Relaxed structures: InP

In InP, one In atom in 18 was replaced by Mn, Mo or Au. All runs used one cell of 36 atoms, in which the atoms and the lattice relaxed.

InP (P63mc), relaxed in r2SCAN+rVV10:
{"group": "P6_3mc", "cell": {"a": 4.154, "c": 6.82}, "sites": [["In", "2b", "1/3", "2/3", 0.4999], ["P", "2b", "1/3", "2/3", 0.8743]]}

Mn substituting for In in InP (P63mc), 1 in 18, spin-polarized, relaxed in r2SCAN:
{"group": "R3m", "cell": {"a": 12.446, "c": 20.503}, "sites": [["In", "3a", 0, 0, 0.2227], ["In", "3a", 0, 0, 0.5553], ["In", "9b", 0.2188, 0.1094, 0.0549], ["In", "9b", 0.2213, 0.1107, 0.7238], ["In", "9b", 0.2219, 0.4438, 0.0553], ["In", "18c", 0.0026, 0.3354, 0.5555], ["Mn", "3a", 0, 0, 0.8891], ["P", "3a", 0, 0, 0.0073], ["P", "3a", 0, 0, 0.3471], ["P", "3a", 0, 0, 0.6798], ["P", "9b", 0.2112, 0.1056, 0.8486], ["P", "9b", 0.222, 0.444, 0.1802], ["P", "9b", 0.2222, 0.1111, 0.1799], ["P", "18c", 0.0003, 0.3329, 0.6804]]}

Mn substituting for In in InP (P63mc), 1 in 18, spin-polarized, relaxed in PBEsol:
{"group": "R3m", "cell": {"a": 12.365, "c": 20.371}, "sites": [["In", "3a", 0, 0, 0.2229], ["In", "3a", 0, 0, 0.5551], ["In", "9b", 0.2182, 0.1091, 0.0544], ["In", "9b", 0.2207, 0.1103, 0.7244], ["In", "9b", 0.2218, 0.4437, 0.0553], ["In", "18c", 0.0032, 0.336, 0.5554], ["Mn", "3a", 0, 0, 0.8892], ["P", "3a", 0, 0, 0.0045], ["P", "3a", 0, 0, 0.3473], ["P", "3a", 0, 0, 0.6797], ["P", "9b", 0.206, 0.103, 0.8496], ["P", "9b", 0.2219, 0.4438, 0.1802], ["P", "9b", 0.222, 0.111, 0.1796], ["P", "18c", 0.0002, 0.3326, 0.6805]]}

Mn substituting for In in InP (P63mc), 1 in 18, spin-polarized, relaxed in r2SCAN+rVV10:
{"group": "R3m", "cell": {"a": 12.397, "c": 20.438}, "sites": [["In", "3a", 0, 0, 0.2227], ["In", "3a", 0, 0, 0.5553], ["In", "9b", 0.2187, 0.1093, 0.0549], ["In", "9b", 0.2213, 0.1106, 0.7239], ["In", "9b", 0.2219, 0.4438, 0.0553], ["In", "18c", 0.0027, 0.3354, 0.5555], ["Mn", "3a", 0, 0, 0.8892], ["P", "3a", 0, 0, 0.0071], ["P", "3a", 0, 0, 0.3471], ["P", "3a", 0, 0, 0.6797], ["P", "9b", 0.2109, 0.1054, 0.8486], ["P", "9b", 0.222, 0.4439, 0.1801], ["P", "9b", 0.2222, 0.1111, 0.1799], ["P", "18c", 0.0003, 0.3329, 0.6804]]}

Mn substituting for In in InP (P63mc), 1 in 18, spin-polarized, relaxed in HSE06:
{"group": "R3m", "cell": {"a": 12.458, "c": 20.484}, "sites": [["In", "3a", 0, 0, 0.2224], ["In", "3a", 0, 0, 0.5554], ["In", "9b", 0.2193, 0.1097, 0.0552], ["In", "9b", 0.2219, 0.111, 0.7235], ["In", "9b", 0.222, 0.4439, 0.0552], ["In", "18c", 0.0023, 0.3349, 0.5553], ["Mn", "3a", 0, 0, 0.8893], ["P", "3a", 0, 0, 0.0096], ["P", "3a", 0, 0, 0.3471], ["P", "3a", 0, 0, 0.6801], ["P", "9b", 0.2152, 0.1076, 0.8479], ["P", "9b", 0.2221, 0.4442, 0.1802], ["P", "9b", 0.2221, 0.4443, 0.8469], ["P", "18c", 0.0002, 0.3339, 0.347]]}

Mo substituting for In in InP (P63mc), 1 in 18, spin-polarized, relaxed in r2SCAN:
{"group": "R3m", "cell": {"a": 12.465, "c": 20.47}, "sites": [["In", "3a", 0, 0, 0.2229], ["In", "3a", 0, 0, 0.5555], ["In", "9b", 0.2197, 0.1099, 0.0539], ["In", "9b", 0.2207, 0.1104, 0.7238], ["In", "9b", 0.2221, 0.4441, 0.0557], ["In", "18c", 0.0008, 0.3324, 0.8889], ["Mo", "3a", 0, 0, 0.8871], ["P", "3a", 0, 0, 0.004], ["P", "3a", 0, 0, 0.3475], ["P", "3a", 0, 0, 0.6799], ["P", "9b", 0.2077, 0.1038, 0.8501], ["P", "9b", 0.2209, 0.1105, 0.1792], ["P", "9b", 0.2221, 0.4443, 0.1805], ["P", "18c", 0.0007, 0.3335, 0.3474]]}

Mo substituting for In in InP (P63mc), 1 in 18, spin-polarized, relaxed in PBEsol:
{"group": "R3m", "cell": {"a": 12.4, "c": 20.36}, "sites": [["In", "3a", 0, 0, 0.2232], ["In", "3a", 0, 0, 0.5556], ["In", "9b", 0.2193, 0.1096, 0.0538], ["In", "9b", 0.2207, 0.1104, 0.724], ["In", "9b", 0.222, 0.444, 0.0557], ["In", "18c", 0.0008, 0.3323, 0.8889], ["Mo", "3a", 0, 0, 0.887], ["P", "3a", 0, 0, 0.0029], ["P", "3a", 0, 0, 0.3476], ["P", "3a", 0, 0, 0.68], ["P", "9b", 0.2065, 0.1032, 0.8504], ["P", "9b", 0.2208, 0.1104, 0.1791], ["P", "9b", 0.2221, 0.4442, 0.1806], ["P", "18c", 0.0007, 0.3336, 0.3474]]}

Mo substituting for In in InP (P63mc), 1 in 18, spin-polarized, relaxed in r2SCAN+rVV10:
{"group": "R3m", "cell": {"a": 12.417, "c": 20.407}, "sites": [["In", "3a", 0, 0, 0.223], ["In", "3a", 0, 0, 0.5556], ["In", "9b", 0.2196, 0.1098, 0.054], ["In", "9b", 0.2209, 0.1104, 0.7238], ["In", "9b", 0.2221, 0.4441, 0.0557], ["In", "18c", 0.0007, 0.3323, 0.8889], ["Mo", "3a", 0, 0, 0.8873], ["P", "3a", 0, 0, 0.004], ["P", "3a", 0, 0, 0.3474], ["P", "3a", 0, 0, 0.68], ["P", "9b", 0.2078, 0.1039, 0.85], ["P", "9b", 0.221, 0.1105, 0.1792], ["P", "9b", 0.2221, 0.4443, 0.1805], ["P", "18c", 0.0007, 0.3336, 0.3474]]}

Mo substituting for In in InP (P63mc), 1 in 18, spin-polarized, relaxed in HSE06:
{"group": "R3m", "cell": {"a": 12.456, "c": 20.442}, "sites": [["In", "3a", 0, 0, 0.2228], ["In", "3a", 0, 0, 0.5553], ["In", "9b", 0.2199, 0.11, 0.0539], ["In", "9b", 0.2207, 0.1103, 0.7235], ["In", "9b", 0.2221, 0.4442, 0.0557], ["In", "18c", 0.0007, 0.3323, 0.8889], ["Mo", "3a", 0, 0, 0.8872], ["P", "3a", 0, 0, 0.0046], ["P", "3a", 0, 0, 0.3475], ["P", "3a", 0, 0, 0.6799], ["P", "9b", 0.2081, 0.104, 0.8499], ["P", "9b", 0.2211, 0.1105, 0.1793], ["P", "9b", 0.222, 0.4441, 0.1806], ["P", "18c", 0.0007, 0.3335, 0.3475]]}

Au substituting for In in InP (P63mc), 1 in 18, relaxed in r2SCAN:
{"group": "R3m", "cell": {"a": 12.431, "c": 20.565}, "sites": [["Au", "3a", 0, 0, 0.8909], ["In", "3a", 0, 0, 0.223], ["In", "3a", 0, 0, 0.555], ["In", "9b", 0.2185, 0.1092, 0.0558], ["In", "9b", 0.2216, 0.1108, 0.7234], ["In", "9b", 0.2218, 0.4436, 0.0552], ["In", "18c", 0.0038, 0.3361, 0.5555], ["P", "3a", 0, 0, 0.009], ["P", "3a", 0, 0, 0.3471], ["P", "3a", 0, 0, 0.6793], ["P", "9b", 0.2109, 0.1054, 0.8474], ["P", "9b", 0.2219, 0.4438, 0.1799], ["P", "9b", 0.222, 0.4439, 0.8471], ["P", "18c", 0.001, 0.3334, 0.6801]]}

Au substituting for In in InP (P63mc), 1 in 18, relaxed in PBEsol:
{"group": "R3m", "cell": {"a": 12.366, "c": 20.456}, "sites": [["Au", "3a", 0, 0, 0.8908], ["In", "3a", 0, 0, 0.223], ["In", "3a", 0, 0, 0.555], ["In", "9b", 0.2181, 0.1091, 0.056], ["In", "9b", 0.2217, 0.4434, 0.0551], ["In", "9b", 0.2217, 0.1109, 0.7235], ["In", "18c", 0.0041, 0.336, 0.5554], ["P", "3a", 0, 0, 0.0083], ["P", "3a", 0, 0, 0.3472], ["P", "3a", 0, 0, 0.6794], ["P", "9b", 0.2098, 0.1049, 0.8476], ["P", "9b", 0.2219, 0.4437, 0.1799], ["P", "9b", 0.2219, 0.4438, 0.8472], ["P", "18c", 0.0011, 0.3334, 0.6801]]}

Au substituting for In in InP (P63mc), 1 in 18, relaxed in r2SCAN+rVV10:
{"group": "R3m", "cell": {"a": 12.381, "c": 20.5}, "sites": [["Au", "3a", 0, 0, 0.8911], ["In", "3a", 0, 0, 0.223], ["In", "3a", 0, 0, 0.5549], ["In", "9b", 0.2185, 0.1092, 0.056], ["In", "9b", 0.2216, 0.1108, 0.7234], ["In", "9b", 0.2217, 0.4435, 0.0552], ["In", "18c", 0.004, 0.3361, 0.5555], ["P", "3a", 0, 0, 0.009], ["P", "3a", 0, 0, 0.3471], ["P", "3a", 0, 0, 0.6792], ["P", "9b", 0.2106, 0.1053, 0.8474], ["P", "9b", 0.2218, 0.4437, 0.1799], ["P", "9b", 0.2219, 0.4439, 0.8471], ["P", "18c", 0.001, 0.3334, 0.68]]}

Au substituting for In in InP (P63mc), 1 in 18, relaxed in HSE06:
{"group": "R3m", "cell": {"a": 12.427, "c": 20.543}, "sites": [["Au", "3a", 0, 0, 0.8914], ["In", "3a", 0, 0, 0.223], ["In", "3a", 0, 0, 0.5549], ["In", "9b", 0.2187, 0.1093, 0.0559], ["In", "9b", 0.2216, 0.1108, 0.7231], ["In", "9b", 0.2218, 0.4436, 0.0552], ["In", "18c", 0.0038, 0.3361, 0.5555], ["P", "3a", 0, 0, 0.0097], ["P", "3a", 0, 0, 0.3472], ["P", "3a", 0, 0, 0.6793], ["P", "9b", 0.2112, 0.1056, 0.8472], ["P", "9b", 0.2219, 0.4439, 0.1799], ["P", "9b", 0.222, 0.444, 0.8473], ["P", "18c", 0.001, 0.3335, 0.6801]]}
